CaZrO3 (R3c)

The starting structure is a calculated one from the Open Quantum Materials Database.

How was it computed?
r2SCAN: meta-GGA DFT (VASP), gave the structure
HSE06: hybrid DFT (VASP), at the r2SCAN geometry
PBEsol: plane-wave DFT (VASP), relaxed for itself

Computing times, on virtual CPUs of a shared Intel Xeon server
Method | k-points | One run
r2SCAN (VASP) | 5×5×5 | 2.7 min on 1 CPU
PBEsol (VASP) | 5×5×5 | 72 s on 1 CPU
MS1 (VASP) | 5×5×5 | 3.3 min on 1 CPU
HSEsol (VASP) | 3×3×3 | 3.6 min on 8 CPUs
HSE06 (VASP) | 3×3×3 | 4.8 min on 8 CPUs
One run is the wall time to compute the 10-atom cell from scratch, at fixed geometry with those k-points, plus any analysis of its bands, orbitals and charges, which differs between methods. Semilocal runs correct the energies, forces and stresses of HSE06 (VASP) for a coarse k-mesh, and a single run's time leaves them out.

The HSE06 k-mesh is coarse, which can put its gap about 0.05 eV off.

Where are the atoms?
The crystal is trigonal (R3c). Its primitive cell in POSCAR format:
CaZrO3
1.0
2.8323 1.6352 4.7869
-2.8323 1.6352 4.7869
0 -3.2705 4.7869
O Ca Zr
6 2 2
Direct
0.0545 0.4351 0.6305
0.4351 0.6305 0.0545
0.6305 0.0545 0.4351
0.1305 0.9351 0.5545
0.5545 0.1305 0.9351
0.9351 0.5545 0.1305
0.0018 0.0018 0.0018
0.5018 0.5018 0.5018
0.776 0.776 0.776
0.276 0.276 0.276

Ca has 6 O at 2.35 to 2.48 Å; Zr has 6 O at 2.05 to 2.17 Å.

What does the calculation predict?
Property | r2SCAN | HSE06 | PBEsol
Band gap (eV) | 4.94 | 6.06 | 4.41
Formation energy (eV/atom) | −3.631 | n/a | −3.412
Volume per atom (Å³) | 13.30 | n/a | 13.10
Mean static permittivity | n/a | n/a | 22.5
Bulk modulus (GPa) | n/a | n/a | 154
Harmonic-mean hole mass (m_e) | 2.30 | 2.32 | 2.06

In r2SCAN the gap is indirect; the valence edge is mainly O p; the conduction edge is mainly Zr d.

What has been measured?
A sample of this composition has been made, with a cell that fits Pnma (quoted by Alay-e-Abbas et al., 2017).

What is known of its stability?
At 0 K, PBEsol finds no imaginary vibration at the zone centre.